Relaxed structures: AlN

In AlN, every Al atom was replaced by Sc, Ga or In. Each began in the structure of AlN, and the atoms and the lattice relaxed within its symmetry.

AlN (Fm-3m), relaxed in revTPSS (VASP):
{"group": "Fm-3m", "cell": {"a": 4.055}, "sites": [["Al", "4b", 0, 0, 0.5], ["N", "4a", 0, 0, 0]]}

GaN (Fm-3m), relaxed in revTPSS (VASP):
{"group": "Fm-3m", "cell": {"a": 4.236}, "sites": [["Ga", "4b", 0, 0, 0.5], ["N", "4a", 0, 0, 0]]}

InN (Fm-3m), relaxed in revTPSS (VASP):
{"group": "Fm-3m", "cell": {"a": 4.674}, "sites": [["In", "4b", 0, 0, 0.5], ["N", "4a", 0, 0, 0]]}

InN (Fm-3m), relaxed in WC (SIESTA):
{"group": "Fm-3m", "cell": {"a": 4.677}, "sites": [["In", "4b", 0, 0, 0.5], ["N", "4a", 0, 0, 0]]}

GaN (Fm-3m), held on the lattice of AlN, relaxed in r2SCAN (VASP):
{"group": "Fm-3m", "cell": {"a": 4.034}, "sites": [["Ga", "4b", 0, 0, 0.5], ["N", "4a", 0, 0, 0]]}

GaN (Fm-3m), held on the lattice of AlN, relaxed in revTPSS (VASP):
{"group": "Fm-3m", "cell": {"a": 4.055}, "sites": [["Ga", "4b", 0, 0, 0.5], ["N", "4a", 0, 0, 0]]}

GaN (Fm-3m), held on the lattice of AlN, relaxed in WC (SIESTA):
{"group": "Fm-3m", "cell": {"a": 4.06}, "sites": [["Ga", "4b", 0, 0, 0.5], ["N", "4a", 0, 0, 0]]}
